Relaxed structures: Sn3Ge4Si3

In Sn3Ge4Si3, one Si atom in 9 (site 2 of 3) was replaced by Al or P. All runs used one cell of 30 atoms, in which the atoms and the lattice relaxed.

Sn3Ge4Si3 (Cm), relaxed in r2SCAN (VASP):
{"group": "Cm", "cell": {"a": 13.709, "b": 4.162, "c": 10.142, "beta": 119.19}, "sites": [["Ge", "2a", 0.1009, 0.5, 0.1604], ["Ge", "2a", 0.203, 0, 0.2953], ["Ge", "2a", 0.2058, 0, 0.5408], ["Ge", "2a", 0.2904, 0.5, 0.6879], ["Si", "2a", 0.1007, 0.5, 0.923], ["Si", "2a", 0.3914, 0, 0.3297], ["Si", "2a", 0.408, 0, 0.1094], ["Sn", "2a", 0.0025, 0, 0.7643], ["Sn", "2a", 0.3007, 0.5, 0.9554], ["Sn", "2a", 0.4965, 0.5, 0.4837]]}

Sn3Ge4Si3 (Cm), relaxed in PBEsol (GPAW):
{"group": "Cm", "cell": {"a": 13.686, "b": 4.158, "c": 10.12, "beta": 119.23}, "sites": [["Ge", "2a", 0.1009, 0.5, 0.1606], ["Ge", "2a", 0.2027, 0, 0.2951], ["Ge", "2a", 0.2059, 0, 0.5413], ["Ge", "2a", 0.2907, 0.5, 0.6884], ["Si", "2a", 0.1007, 0.5, 0.9223], ["Si", "2a", 0.3916, 0, 0.3302], ["Si", "2a", 0.4076, 0, 0.109], ["Sn", "2a", 0.0026, 0, 0.7639], ["Sn", "2a", 0.3007, 0.5, 0.9555], ["Sn", "2a", 0.4966, 0.5, 0.4838]]}

Sn3Ge4Si3 (Cm), relaxed in LAK (VASP):
{"group": "Cm", "cell": {"a": 13.935, "b": 4.231, "c": 10.317, "beta": 119.12}, "sites": [["Ge", "2a", 0.1, 0.5, 0.1584], ["Ge", "2a", 0.2034, 0, 0.2947], ["Ge", "2a", 0.2058, 0, 0.5409], ["Ge", "2a", 0.2911, 0.5, 0.6893], ["Si", "2a", 0.1005, 0.5, 0.9223], ["Si", "2a", 0.3919, 0, 0.3291], ["Si", "2a", 0.4076, 0, 0.1108], ["Sn", "2a", 0.0028, 0, 0.7645], ["Sn", "2a", 0.3008, 0.5, 0.9572], ["Sn", "2a", 0.4961, 0.5, 0.4829]]}

Al substituting for Si (site 2 of 3) in Sn3Ge4Si3 (Cm), 1 in 9, relaxed in r2SCAN (VASP):
30
Lattice="6.8757 -6.2326 0.0212 6.8757 6.2326 0.0212 -4.9733 0 8.878" pbc="T T T"
Sn 9.393 -2.075 0.423
Sn 2.494 0 0.42
Sn 9.393 2.075 0.423
Si 5.103 -4.153 0.708
Al 5.109 0 0.676
Si 5.103 4.153 0.708
Sn 5.679 -2.092 2.148
Sn 12.528 0 2.148
Sn 5.679 2.092 2.148
Ge 8.21 -2.092 2.8
Ge 1.307 0 2.781
Ge 8.21 2.092 2.8
Ge 1.78 -2.076 4.08
Ge 8.631 0 4.095
Ge 1.78 2.076 4.08
Sn 4.371 -2.092 4.615
Sn -2.539 0 4.582
Sn 4.371 2.092 4.615
Si 5.028 -4.171 6.004
Si 5.069 0 5.969
Si 5.028 4.171 6.004
Ge 0.584 -2.066 6.244
Ge 0.584 2.066 6.244
Ge 7.473 0 6.284
Ge 1.347 0 7.428
Ge 1.296 -4.139 7.47
Ge 1.296 4.139 7.47
Si 3.684 -4.166 7.943
Si 3.726 0 7.897
Si 3.684 4.166 7.943

Al substituting for Si (site 2 of 3) in Sn3Ge4Si3 (Cm), 1 in 9, relaxed in PBEsol (GPAW):
30
Lattice="6.8641 -6.2236 0.0199 6.8641 6.2236 0.0199 -4.9665 0 8.8588" pbc="T T T"
Sn 9.378 -2.071 0.418
Sn 2.488 0 0.42
Sn 9.378 2.071 0.418
Si 5.092 -4.146 0.712
Al 5.1 0 0.674
Si 5.092 4.146 0.712
Sn 5.665 -2.089 2.148
Sn 12.505 0 2.145
Sn 5.665 2.089 2.148
Ge 8.195 -2.089 2.785
Ge 1.305 0 2.772
Ge 8.195 2.089 2.785
Ge 1.779 -2.075 4.068
Ge 8.616 0 4.079
Ge 1.779 2.075 4.068
Sn 4.362 -2.09 4.606
Sn -2.538 0 4.568
Sn 4.362 2.09 4.606
Si 5.015 -4.167 5.987
Si 5.063 0 5.95
Si 5.015 4.167 5.987
Ge 0.582 -2.063 6.229
Ge 0.582 2.063 6.229
Ge 7.465 0 6.27
Ge 1.348 0 7.404
Ge 1.291 -4.131 7.452
Ge 1.291 4.131 7.452
Si 3.677 -4.16 7.93
Si 3.726 0 7.88
Si 3.677 4.16 7.93

Al substituting for Si (site 2 of 3) in Sn3Ge4Si3 (Cm), 1 in 9, relaxed in LAK (VASP):
30
Lattice="6.9908 -6.3422 0.024 6.9908 6.3422 0.024 -5.0534 0 9.0368" pbc="T T T"
Sn 9.556 -2.112 0.417
Sn 2.542 0 0.407
Sn 9.556 2.112 0.417
Si 5.187 -4.229 0.728
Al 5.194 0 0.699
Si 5.187 4.229 0.728
Sn 5.771 -2.134 2.185
Sn 12.738 0 2.189
Sn 5.771 2.134 2.185
Ge 8.345 -2.129 2.843
Ge 1.331 0 2.818
Ge 8.345 2.129 2.843
Ge 1.81 -2.113 4.156
Ge 8.778 0 4.174
Ge 1.81 2.113 4.156
Sn 4.448 -2.129 4.706
Sn -2.576 0 4.673
Sn 4.448 2.129 4.706
Si 5.105 -4.243 6.117
Si 5.144 0 6.084
Si 5.105 4.243 6.117
Ge 0.587 -2.101 6.366
Ge 7.588 0 6.405
Ge 0.587 2.101 6.366
Ge 1.324 -4.214 7.623
Ge 1.378 0 7.585
Ge 1.324 4.214 7.623
Si 3.806 0 8.029
Si 3.761 -4.237 8.073
Si 3.761 4.237 8.073

P substituting for Si (site 2 of 3) in Sn3Ge4Si3 (Cm), 1 in 9, relaxed in r2SCAN (VASP) (doubtful: the k-mesh, or the interpolation on it, may be too coarse):
30
Lattice="6.8621 -6.2793 0.0135 6.8621 6.2793 0.0135 -4.9734 0 8.8746" pbc="T T T"
Sn 9.375 -2.095 0.416
Sn 2.488 0 0.401
Sn 9.375 2.095 0.416
Si 5.098 -4.186 0.675
P 5.094 0 0.693
Si 5.098 4.186 0.675
Sn 5.664 -2.104 2.108
Sn 12.537 0 2.108
Sn 5.664 2.104 2.108
Ge 8.202 -2.075 2.797
Ge 1.344 0 2.801
Ge 8.202 2.075 2.797
Ge 1.732 -2.097 4.088
Ge 8.617 0 4.108
Ge 1.732 2.097 4.088
Sn 4.323 -2.08 4.598
Sn -2.508 0 4.574
Sn 4.323 2.08 4.598
Si 5.021 -4.183 5.946
Si 5.021 4.183 5.946
Si 4.999 0 5.975
Ge 0.564 -2.108 6.279
Ge 7.423 0 6.282
Ge 0.564 2.108 6.279
Ge 1.311 -4.199 7.456
Ge 1.291 0 7.451
Ge 1.311 4.199 7.456
Si 3.716 -4.176 7.906
Si 3.692 0 7.939
Si 3.716 4.176 7.906

P substituting for Si (site 2 of 3) in Sn3Ge4Si3 (Cm), 1 in 9, relaxed in PBEsol (GPAW) (doubtful: the k-mesh, or the interpolation on it, may be too coarse):
30
Lattice="6.8506 -6.2731 0.0131 6.8506 6.2731 0.0131 -4.9655 0 8.8527" pbc="T T T"
Sn 9.359 -2.093 0.415
Sn 2.489 0 0.398
Sn 9.359 2.093 0.415
Si 5.086 -4.182 0.679
P 5.081 0 0.699
Si 5.086 4.182 0.679
Sn 5.651 -2.099 2.104
Sn 12.514 0 2.104
Sn 5.651 2.099 2.104
Ge 8.188 -2.073 2.787
Ge 1.343 0 2.788
Ge 8.188 2.073 2.787
Ge 1.729 -2.095 4.075
Ge 8.607 0 4.095
Ge 1.729 2.095 4.075
Sn 4.314 -2.077 4.583
Sn -2.5 0 4.562
Sn 4.314 2.077 4.583
Si 5.012 -4.176 5.924
Si 5.012 4.176 5.924
Si 4.985 0 5.957
Ge 0.565 -2.108 6.267
Ge 7.409 0 6.266
Ge 0.565 2.108 6.267
Ge 1.312 -4.198 7.436
Ge 1.285 0 7.434
Ge 1.312 4.198 7.436
Si 3.715 -4.171 7.889
Si 3.684 0 7.926
Si 3.715 4.171 7.889

P substituting for Si (site 2 of 3) in Sn3Ge4Si3 (Cm), 1 in 9, relaxed in LAK (VASP) (doubtful: the k-mesh, or the interpolation on it, may be too coarse):
30
Lattice="6.9787 -6.3811 0.0188 6.9787 6.3811 0.0188 -5.0514 0 9.0368" pbc="T T T"
Sn 9.544 -2.128 0.411
Sn 2.54 0 0.395
Sn 9.544 2.128 0.411
Si 5.184 -4.252 0.7
P 5.181 0 0.718
Si 5.184 4.252 0.7
Sn 5.758 -2.137 2.151
Sn 12.744 0 2.156
Sn 5.758 2.137 2.151
Ge 8.341 -2.109 2.838
Ge 1.362 0 2.839
Ge 8.341 2.109 2.838
Ge 1.768 -2.131 4.163
Ge 8.767 0 4.187
Ge 1.768 2.131 4.163
Sn 4.402 -2.115 4.699
Sn -2.548 0 4.668
Sn 4.402 2.115 4.699
Si 5.1 -4.252 6.07
Si 5.081 0 6.096
Si 5.1 4.252 6.07
Ge 0.568 -2.144 6.399
Ge 7.547 0 6.409
Ge 0.568 2.144 6.399
Ge 1.342 -4.266 7.616
Ge 1.322 0 7.609
Ge 1.342 4.266 7.616
Si 3.798 -4.244 8.045
Si 3.798 4.244 8.045
Si 3.775 0 8.075
